Magnetic moments of Sr3Fe2O6 (I4/mmm)

The starting structure is Materials Project mp-18924.

VASP relaxed the atoms and the lattice in PBE+U, with PBE PAW potentials (O, Fe_pv, Sr_sv), a 520 eV cutoff, Gaussian smearing of 0.05 eV, U = 5.3 eV on Fe d and 4×4×4 k-points along the computed cell's own vectors. r2SCAN was run once at that geometry, with no U, from the same starting spins. The spins are collinear and spin–orbit coupling is left out, so no moment has an orbital part. An atom's moment is the part within a sphere round it, so the atoms' moments needn't add up to the cell's. In a test, such moments on V to Ni lay typically 0.2 to 0.4 μB from measured ordered moments. In a test, a search of spin orders like the one below ended with antiparallel spins for three in four known antiferromagnets, and with parallel ones for seven in eight ferromagnets.

Computing times, on virtual CPUs of a shared server
Method | k-points | Work | Runs | Total CPU time
PBE+U (VASP) | 4×4×4 | 1 cell of 22 atoms, relaxed | 8 | 2.5 h
r2SCAN (VASP) | 4×4×4 | 1 cell of 22 atoms, fixed geometry | 1 | 50 min
A total includes any relaxation, mostly from another method's geometry, and further runs for band edges, spin states, other properties or references, whose cells and meshes can differ.

The PBE+U formation energy is against the pure elements, each relaxed by the same method but with no U on Fe. It includes the fitted corrections of Wang et al. (2021) that the Materials Project uses: −0.687 eV for each O and −2.256 eV for each Fe. In a test on known compounds, such values lay typically 0.05 eV per atom from measured enthalpies, and over 0.18 in one case of ten. It doesn't show whether the crystal is stable against other compounds.

The crystal is tetragonal (I4/mmm). Its 22-atom cell in JSON:
{"lattice_angstrom": [[3.9385, 3.9385, 0.0], [-3.9385, 3.9385, 0.0], [1.9692, -1.9692, 10.1115]], "species": ["O", "O", "O", "O", "O", "O", "O", "O", "O", "O", "O", "O", "Fe", "Fe", "Fe", "Fe", "Sr", "Sr", "Sr", "Sr", "Sr", "Sr"], "fractional": [[0.5, 0.3031, 0.6062], [0.5, 0.6969, 0.3938], [0.75, 0.6657, 0.8313], [0.25, 0.6657, 0.8313], [0.25, 0.3343, 0.1687], [0.75, 0.3343, 0.1687], [0.0, 0.8031, 0.6062], [0.0, 0.1969, 0.3938], [0.25, 0.1657, 0.8313], [0.75, 0.1657, 0.8313], [0.75, 0.8343, 0.1687], [0.25, 0.8343, 0.1687], [0.5, 0.3976, 0.7951], [0.5, 0.6024, 0.2049], [0.0, 0.8976, 0.7951], [0.0, 0.1024, 0.2049], [0.5, 0.1808, 0.3616], [0.5, 0.8192, 0.6384], [0.5, 0.0, 0.0], [0.0, 0.6808, 0.3616], [0.0, 0.3192, 0.6384], [0.0, 0.5, 0.0]]}

Spin moments in μB, in the same order of atoms:
PBE+U: 0.16 −0.16 0.00 0.00 0.00 0.00 −0.16 0.16 0.00 0.00 0.00 0.00 4.14 −4.14 −4.14 4.14 0.01 −0.01 0.00 −0.01 0.01 0.00
r2SCAN: 0.20 −0.20 0.00 0.00 0.00 0.00 −0.20 0.20 0.00 0.00 0.00 0.00 3.87 −3.87 −3.87 3.87 0.01 −0.01 0.00 −0.01 0.01 0.00

Net spin moment of the 22-atom cell: PBE+U gives 0.00 μB, r2SCAN gives 0.00 μB
Formation energy: PBE+U gives −2.551 eV/atom
Volume: PBE+U gives 14.26 Å³ per atom

In PBE+U the state given has antiparallel spins that cancel, and a gap at the computed k-points. Its spins started with sizes of 5 μB on Fe. The cell was doubled to hold this order. The crystal was first relaxed from a start with parallel spins, and two other patterns of signs were then tried at that geometry. The lower lay 155 meV per atom of Fe below the first state, so it was relaxed in its turn and is the one given. The first had parallel spins, with a net moment of 20.00 μB for this cell. An order that wasn't tried may lie lower. The relaxation kept the symmetry of the atoms and their starting spins. Any distortions of under 0.02 Å were then averaged out.